Relaxed structures: Mg3Zn3S5Se

A uniaxial stress strained Mg3Zn3S5Se along [100]. Positive strain is tensile. Indices refer to the conventional cell of the ordered crystal (P1). On the hexagonal axes of the simpler crystal in which Zn and Mg aren't told apart, [100] is of the type <11-20>. The atoms and the rest of the lattice relaxed, so that the only stress is the imposed one.

Mg3Zn3S5Se (P1), -2.4% uniaxial strain along [100], relaxed in HSE06 (VASP):
12
Lattice="-0.0212 6.4431 -4.0169 -3.3653 6.4396 2.0026 3.3256 6.4387 2.0016" pbc="T T T"
Zn -1.167 6.495 -1.917
S -1.08 8.858 -1.932
S -0.033 5.606 -0.072
Zn 2.144 6.45 -0.078
Mg -0.014 3.144 -0.017
S 2.156 8.807 -0.021
Zn -0.012 9.698 0.004
S -0.037 12.078 0.048
Mg -0.062 16.048 -0.002
Se -0.157 18.591 -0.004
S -1.059 8.876 1.936
Mg -1.03 6.446 1.983

Mg3Zn3S5Se (P1), -2.4% uniaxial strain along [100], relaxed in PBEsol (VASP):
12
Lattice="-0.0245 6.3919 -4.0021 -3.3463 6.3856 1.9878 3.3016 6.3817 1.9877" pbc="T T T"
Zn -1.169 6.454 -1.901
S -1.068 8.788 -1.907
S -0.034 5.548 -0.1
Zn 2.115 6.391 -0.09
Mg -0.015 3.089 -0.022
S 2.123 8.719 -0.035
Zn -0.008 9.627 0
Mg -0.07 15.925 -0.011
Se -0.187 18.464 -0.017
S -0.035 11.975 0.058
S -1.036 8.804 1.906
Mg -1.013 6.38 1.965

Mg3Zn3S5Se (P1), -2.4% uniaxial strain along [100], relaxed in r2SCAN (VASP):
12
Lattice="-0.0217 6.4221 -4.0062 -3.352 6.417 1.9941 3.3116 6.4156 1.9932" pbc="T T T"
Zn -1.165 6.478 -1.908
S -1.07 8.827 -1.922
S -0.035 5.585 -0.081
Zn 2.129 6.424 -0.079
Mg -0.013 3.128 -0.021
S 2.142 8.769 -0.028
Zn -0.006 9.672 -0.001
Mg -0.063 15.994 -0.008
Se -0.168 18.532 -0.007
S -0.036 12.036 0.053
S -1.047 8.847 1.918
Mg -1.025 6.422 1.975

Mg3Zn3S5Se (P1), -1.2% uniaxial strain along [100], relaxed in HSE06 (VASP):
12
Lattice="-0.0197 6.4275 -3.9941 -3.4049 6.4237 1.9922 3.3683 6.4247 1.9912" pbc="T T T"
Zn -1.178 6.476 -1.904
S -1.108 8.842 -1.92
S -0.013 5.594 -0.071
Zn 2.173 6.432 -0.078
Mg -0.012 3.13 -0.018
S 2.166 8.791 -0.021
Zn -0.011 9.674 0.005
Mg -0.059 16.007 0
Se -0.137 18.552 -0.003
S -0.016 12.054 0.05
S -1.086 8.857 1.926
Mg -1.043 6.427 1.972

Mg3Zn3S5Se (P1), -1.2% uniaxial strain along [100], relaxed in PBEsol (VASP):
12
Lattice="-0.0227 6.3756 -3.9786 -3.3853 6.3688 1.9769 3.3443 6.367 1.9769" pbc="T T T"
Zn -1.178 6.434 -1.888
S -1.097 8.771 -1.894
S -0.012 5.535 -0.099
Zn 2.145 6.374 -0.091
Mg -0.013 3.075 -0.022
S 2.13 8.703 -0.034
Zn -0.008 9.602 0.002
Mg -0.066 15.881 -0.008
Se -0.166 18.423 -0.016
S -0.012 11.95 0.059
S -1.064 8.784 1.896
Mg -1.026 6.359 1.953

Mg3Zn3S5Se (P1), -1.2% uniaxial strain along [100], relaxed in r2SCAN (VASP):
12
Lattice="-0.0203 6.408 -3.9836 -3.3917 6.4022 1.9831 3.3539 6.4024 1.9821" pbc="T T T"
Zn -1.177 6.46 -1.896
S -1.099 8.812 -1.91
S -0.014 5.575 -0.082
Zn 2.159 6.409 -0.08
Mg -0.012 3.117 -0.021
S 2.151 8.755 -0.027
Zn -0.006 9.647 0.001
Mg -0.06 15.956 -0.006
Se -0.148 18.496 -0.008
S -0.015 12.013 0.053
S -1.075 8.829 1.908
Mg -1.039 6.403 1.963

Mg3Zn3S5Se (P1), +1.2% uniaxial strain along [100], relaxed in HSE06 (VASP):
12
Lattice="-0.0175 6.3907 -3.9533 -3.4848 6.3865 1.9736 3.453 6.3905 1.9727" pbc="T T T"
Zn -1.2 6.432 -1.882
S -1.162 8.801 -1.898
S 0.023 5.566 -0.07
Zn 2.229 6.392 -0.077
Mg -0.008 3.099 -0.019
S 2.188 8.753 -0.019
Zn -0.01 9.615 0.008
Mg -0.053 15.907 0.004
Se -0.103 18.457 -0.001
S 0.021 11.997 0.053
S -1.139 8.813 1.908
Mg -1.07 6.38 1.952

Mg3Zn3S5Se (P1), +1.2% uniaxial strain along [100], relaxed in PBEsol (VASP):
12
Lattice="-0.0203 6.3363 -3.9361 -3.4643 6.3291 1.9575 3.4288 6.3306 1.9577" pbc="T T T"
Zn -1.199 6.388 -1.863
S -1.151 8.729 -1.871
S 0.028 5.504 -0.099
Zn 2.201 6.332 -0.092
Mg -0.009 3.04 -0.024
S 2.149 8.663 -0.033
Zn -0.008 9.54 0.005
Mg -0.06 15.775 -0.004
Se -0.131 18.323 -0.014
S 0.028 11.891 0.063
Mg -1.052 6.308 1.932
S -1.117 8.735 1.878

Mg3Zn3S5Se (P1), +1.2% uniaxial strain along [100], relaxed in r2SCAN (VASP):
12
Lattice="-0.0181 6.3727 -3.9418 -3.4712 6.3663 1.9636 3.4382 6.3696 1.9627" pbc="T T T"
Zn -1.197 6.418 -1.873
S -1.154 8.774 -1.887
S 0.025 5.548 -0.081
Zn 2.217 6.373 -0.083
Mg -0.009 3.086 -0.022
S 2.17 8.72 -0.025
Zn -0.009 9.591 0.006
Mg -0.055 15.86 -0.002
Se -0.113 18.405 -0.008
S 0.024 11.959 0.055
Mg -1.065 6.357 1.941
S -1.129 8.784 1.891

Mg3Zn3S5Se (P1), +2.4% uniaxial strain along [100], relaxed in HSE06 (VASP):
12
Lattice="-0.0168 6.3694 -3.935 -3.525 6.3651 1.9651 3.495 6.3703 1.9643" pbc="T T T"
Zn -1.212 6.408 -1.872
S -1.187 8.778 -1.889
S 0.039 5.549 -0.07
Zn 2.255 6.369 -0.076
Mg -0.006 3.082 -0.019
S 2.2 8.73 -0.018
Zn -0.01 9.582 0.009
Mg -0.051 15.85 0.006
Se -0.089 18.402 0
S 0.037 11.964 0.055
Mg -1.083 6.353 1.943
S -1.163 8.786 1.9

Mg3Zn3S5Se (P1), +2.4% uniaxial strain along [100], relaxed in PBEsol (VASP):
12
Lattice="-0.0194 6.3134 -3.9169 -3.5041 6.3062 1.949 3.4707 6.3091 1.9494" pbc="T T T"
Zn -1.209 6.362 -1.851
S -1.178 8.705 -1.86
S 0.045 5.485 -0.099
Zn 2.228 6.308 -0.092
Mg -0.006 3.019 -0.025
S 2.16 8.639 -0.032
Zn -0.008 9.505 0.008
Mg -0.058 15.714 -0.001
Se -0.116 18.264 -0.012
S 0.046 11.855 0.065
Mg -1.065 6.278 1.923
S -1.142 8.706 1.87

Mg3Zn3S5Se (P1), +2.4% uniaxial strain along [100], relaxed in r2SCAN (VASP):
12
Lattice="-0.0168 6.3521 -3.9228 -3.5108 6.3455 1.9555 3.4806 6.3507 1.9547" pbc="T T T"
Zn -1.205 6.392 -1.862
S -1.181 8.75 -1.877
S 0.044 5.532 -0.08
Zn 2.247 6.353 -0.083
Mg -0.007 3.069 -0.022
S 2.18 8.7 -0.024
Zn -0.012 9.558 0.008
Mg -0.053 15.805 0.001
Se -0.096 18.353 -0.007
S 0.043 11.926 0.057
Mg -1.076 6.331 1.932
S -1.155 8.759 1.884

Mg3Zn3S5Se (P1), +2.4% uniaxial strain along [100], other dimensions held, relaxed in HSE06 (VASP):
12
Lattice="-0.019 6.4101 -3.9732 -3.5274 6.406 1.9825 3.4926 6.4087 1.9816" pbc="T T T"
Zn -1.214 6.448 -1.893
S -1.182 8.829 -1.909
S 0.028 5.589 -0.071
Zn 2.254 6.41 -0.077
Mg -0.007 3.108 -0.019
S 2.207 8.782 -0.02
Zn -0.013 9.638 0.007
Mg -0.056 15.949 0.002
Se -0.104 18.514 -0.003
S 0.023 12.035 0.053
S -1.159 8.841 1.916
Mg -1.086 6.397 1.961

Mg3Zn3S5Se (P1), +2.4% uniaxial strain along [100], other dimensions held, relaxed in PBEsol (VASP):
12
Lattice="-0.0219 6.3571 -3.9567 -3.5069 6.3501 1.9668 3.4679 6.35 1.9669" pbc="T T T"
Zn -1.213 6.404 -1.874
S -1.172 8.759 -1.882
S 0.033 5.53 -0.099
Zn 2.228 6.351 -0.092
Mg -0.008 3.051 -0.025
S 2.167 8.694 -0.033
Zn -0.011 9.564 0.005
Mg -0.064 15.82 -0.005
Se -0.133 18.383 -0.016
S 0.03 11.93 0.063
Mg -1.069 6.326 1.942
S -1.138 8.766 1.886

Mg3Zn3S5Se (P1), +2.4% uniaxial strain along [100], other dimensions held, relaxed in r2SCAN (VASP):
12
Lattice="-0.0198 6.3918 -3.9621 -3.5141 6.3857 1.9731 3.4773 6.3872 1.9719" pbc="T T T"
Zn -1.208 6.433 -1.886
S -1.176 8.802 -1.898
S 0.032 5.571 -0.083
Zn 2.245 6.39 -0.081
Mg -0.009 3.095 -0.023
S 2.185 8.749 -0.025
Zn -0.017 9.615 0.006
Mg -0.061 15.899 -0.003
Se -0.113 18.459 -0.011
S 0.027 11.997 0.055
S -1.152 8.812 1.9
Mg -1.079 6.373 1.95
